Relaxed structures: NbW2Se4Te2

In NbW2Se4Te2, every Nb atom was replaced by Ti, Sn, Hf or Ta. Each began in the structure of NbW2Se4Te2, and the atoms and the lattice relaxed within its symmetry.

NbW2Se4Te2 (P3m1), unstable to distortion according to a learned potential, relaxed in rVV10:
{"group": "P3m1", "cell": {"a": 3.434, "c": 21.127}, "sites": [["Nb", "1a", 0, 0, 0.0006], ["Se", "1a", 0, 0, 0.5881], ["Se", "1a", 0, 0, 0.746], ["Se", "1b", "1/3", "2/3", 0.2797], ["Se", "1b", "1/3", "2/3", 0.4376], ["Te", "1b", "1/3", "2/3", 0.0957], ["Te", "1b", "1/3", "2/3", 0.9056], ["W", "1a", 0, 0, 0.3587], ["W", "1b", "1/3", "2/3", 0.667]]}

TiW2Se4Te2 (P3m1), unstable to distortion according to a learned potential, relaxed in rVV10:
{"group": "P3m1", "cell": {"a": 3.445, "c": 20.886}, "sites": [["Se", "1a", 0, 0, 0.5887], ["Se", "1a", 0, 0, 0.7481], ["Se", "1b", "1/3", "2/3", 0.2773], ["Se", "1b", "1/3", "2/3", 0.4367], ["Te", "1b", "1/3", "2/3", 0.0935], ["Te", "1b", "1/3", "2/3", 0.9085], ["Ti", "1a", 0, 0, 0.0008], ["W", "1a", 0, 0, 0.357], ["W", "1b", "1/3", "2/3", 0.6684]]}

SnW2Se4Te2 (P3m1), unstable to distortion according to a learned potential, relaxed in rVV10:
{"group": "P3m1", "cell": {"a": 3.385, "c": 22.597}, "sites": [["Se", "1a", 0, 0, 0.5815], ["Se", "1a", 0, 0, 0.7307], ["Se", "1b", "1/3", "2/3", 0.2912], ["Se", "1b", "1/3", "2/3", 0.4403], ["Sn", "1a", 0, 0, 0.0043], ["Te", "1b", "1/3", "2/3", 0.1256], ["Te", "1b", "1/3", "2/3", 0.8836], ["W", "1a", 0, 0, 0.3658], ["W", "1b", "1/3", "2/3", 0.6561]]}

HfW2Se4Te2 (P3m1), unstable to distortion according to a learned potential, relaxed in rVV10:
{"group": "P3m1", "cell": {"a": 3.413, "c": 21.545}, "sites": [["Hf", "1a", 0, 0, 0.0015], ["Se", "1a", 0, 0, 0.5863], ["Se", "1a", 0, 0, 0.7418], ["Se", "1b", "1/3", "2/3", 0.283], ["Se", "1b", "1/3", "2/3", 0.4385], ["Te", "1b", "1/3", "2/3", 0.1038], ["Te", "1b", "1/3", "2/3", 0.8993], ["W", "1a", 0, 0, 0.3608], ["W", "1b", "1/3", "2/3", 0.664]]}

TaW2Se4Te2 (P3m1), unstable to distortion according to a learned potential, relaxed in rVV10:
{"group": "P3m1", "cell": {"a": 3.428, "c": 21.137}, "sites": [["Se", "1a", 0, 0, 0.5881], ["Se", "1a", 0, 0, 0.7461], ["Se", "1b", "1/3", "2/3", 0.2796], ["Se", "1b", "1/3", "2/3", 0.4376], ["Ta", "1a", 0, 0, 0.0006], ["Te", "1b", "1/3", "2/3", 0.096], ["Te", "1b", "1/3", "2/3", 0.9053], ["W", "1a", 0, 0, 0.3586], ["W", "1b", "1/3", "2/3", 0.6671]]}
